Relaxed structures: SrTiO3

In SrTiO3, one Sr atom in 8 was replaced by Ta or W. All runs used one cell of 40 atoms, in which the atoms and the lattice relaxed.

Ta substituting for Sr in SrTiO3 (I4/mcm), 1 in 8, spin-polarized, relaxed in r2SCAN:
{"group": "I-4m2", "cell": {"a": 7.844, "c": 15.533}, "sites": [["O", "8g", 0.2363, 0.2363, 0.5], ["O", "8h", 0.2268, 0.2732, 0.25], ["O", "8i", 0, 0.2043, 0.3752], ["O", "8i", 0, 0.2162, 0.876], ["O", "8i", 0, 0.2863, 0.1167], ["O", "8i", 0, 0.3206, 0.6649], ["Sr", "2a", 0, 0, 0], ["Sr", "2b", 0, 0, 0.5], ["Sr", "2c", 0, 0.5, 0.25], ["Sr", "4e", 0, 0, 0.2494], ["Sr", "4f", 0, 0.5, 0.5083], ["Ta", "2d", 0, 0.5, 0.75], ["Ti", "16j", 0.2397, 0.2548, 0.127]]}

Ta substituting for Sr in SrTiO3 (I4/mcm), 1 in 8, spin-polarized, relaxed in PBEsol (doubtful):
{"group": "I-4m2", "cell": {"a": 7.785, "c": 15.484}, "sites": [["O", "8g", 0.2367, 0.2367, 0.5], ["O", "8h", 0.2282, 0.2718, 0.25], ["O", "8i", 0, 0.204, 0.3754], ["O", "8i", 0, 0.2149, 0.876], ["O", "8i", 0, 0.2871, 0.1174], ["O", "8i", 0, 0.3198, 0.6628], ["Sr", "2a", 0, 0, 0], ["Sr", "2b", 0, 0, 0.5], ["Sr", "2c", 0, 0.5, 0.25], ["Sr", "4e", 0, 0, 0.2496], ["Sr", "4f", 0, 0.5, 0.5071], ["Ta", "2d", 0, 0.5, 0.75], ["Ti", "16j", 0.2412, 0.254, 0.1269]]}

Ta substituting for Sr in SrTiO3 (I4/mcm), 1 in 8, spin-polarized, relaxed in r2SCAN+rVV10:
{"group": "I-4m2", "cell": {"a": 7.809, "c": 15.519}, "sites": [["O", "8g", 0.2362, 0.2362, 0.5], ["O", "8h", 0.2277, 0.2723, 0.25], ["O", "8i", 0, 0.2032, 0.3751], ["O", "8i", 0, 0.2162, 0.876], ["O", "8i", 0, 0.2867, 0.1169], ["O", "8i", 0, 0.3202, 0.6641], ["Sr", "2a", 0, 0, 0], ["Sr", "2b", 0, 0, 0.5], ["Sr", "2c", 0, 0.5, 0.25], ["Sr", "4e", 0, 0, 0.2491], ["Sr", "4f", 0, 0.5, 0.5083], ["Ta", "2d", 0, 0.5, 0.75], ["Ti", "16j", 0.2406, 0.2547, 0.1269]]}

Ta substituting for Sr in SrTiO3 (I4/mcm), 1 in 8, spin-polarized, relaxed in HSE06:
{"group": "I-4m2", "cell": {"a": 7.827, "c": 15.495}, "sites": [["O", "8g", 0.2355, 0.2355, 0.5], ["O", "8h", 0.2264, 0.2736, 0.25], ["O", "8i", 0, 0.2016, 0.3752], ["O", "8i", 0, 0.2173, 0.8754], ["O", "8i", 0, 0.2856, 0.1161], ["O", "8i", 0, 0.3201, 0.6653], ["Sr", "2a", 0, 0, 0], ["Sr", "2b", 0, 0, 0.5], ["Sr", "2c", 0, 0.5, 0.25], ["Sr", "4e", 0, 0, 0.2497], ["Sr", "4f", 0, 0.5, 0.5112], ["Ta", "2d", 0, 0.5, 0.75], ["Ti", "16j", 0.2387, 0.2559, 0.1269]]}

W substituting for Sr in SrTiO3 (I4/mcm), 1 in 8, spin-polarized, relaxed in r2SCAN:
{"group": "I-4m2", "cell": {"a": 7.778, "c": 15.588}, "sites": [["O", "8g", 0.2379, 0.2379, 0.5], ["O", "8h", 0.2308, 0.2692, 0.25], ["O", "8i", 0, 0.2048, 0.3752], ["O", "8i", 0, 0.2125, 0.8772], ["O", "8i", 0, 0.2847, 0.1191], ["O", "8i", 0, 0.3179, 0.652], ["Sr", "2a", 0, 0, 0], ["Sr", "2b", 0, 0, 0.5], ["Sr", "2c", 0, 0.5, 0.25], ["Sr", "4e", 0, 0, 0.2494], ["Sr", "4f", 0, 0.5, 0.5058], ["Ti", "16j", 0.2455, 0.2517, 0.1271], ["W", "2d", 0, 0.5, 0.75]]}

W substituting for Sr in SrTiO3 (I4/mcm), 1 in 8, spin-polarized, relaxed in PBEsol:
{"group": "I-4m2", "cell": {"a": 7.754, "c": 15.503}, "sites": [["O", "8g", 0.2365, 0.2365, 0.5], ["O", "8h", 0.2288, 0.2712, 0.25], ["O", "8i", 0, 0.2029, 0.3752], ["O", "8i", 0, 0.2132, 0.8772], ["O", "8i", 0, 0.2861, 0.1181], ["O", "8i", 0, 0.3194, 0.6569], ["Sr", "2a", 0, 0, 0], ["Sr", "2b", 0, 0, 0.5], ["Sr", "2c", 0, 0.5, 0.25], ["Sr", "4e", 0, 0, 0.2492], ["Sr", "4f", 0, 0.5, 0.5066], ["Ti", "16j", 0.2445, 0.2529, 0.1271], ["W", "2d", 0, 0.5, 0.75]]}

W substituting for Sr in SrTiO3 (I4/mcm), 1 in 8, spin-polarized, relaxed in r2SCAN+rVV10:
{"group": "I-4m2", "cell": {"a": 7.752, "c": 15.561}, "sites": [["O", "8g", 0.2379, 0.2379, 0.5], ["O", "8h", 0.2311, 0.2689, 0.25], ["O", "8i", 0, 0.2043, 0.3752], ["O", "8i", 0, 0.2124, 0.8773], ["O", "8i", 0, 0.2851, 0.1191], ["O", "8i", 0, 0.3177, 0.6516], ["Sr", "2a", 0, 0, 0], ["Sr", "2b", 0, 0, 0.5], ["Sr", "2c", 0, 0.5, 0.25], ["Sr", "4e", 0, 0, 0.2492], ["Sr", "4f", 0, 0.5, 0.5056], ["Ti", "16j", 0.2459, 0.2517, 0.127], ["W", "2d", 0, 0.5, 0.75]]}
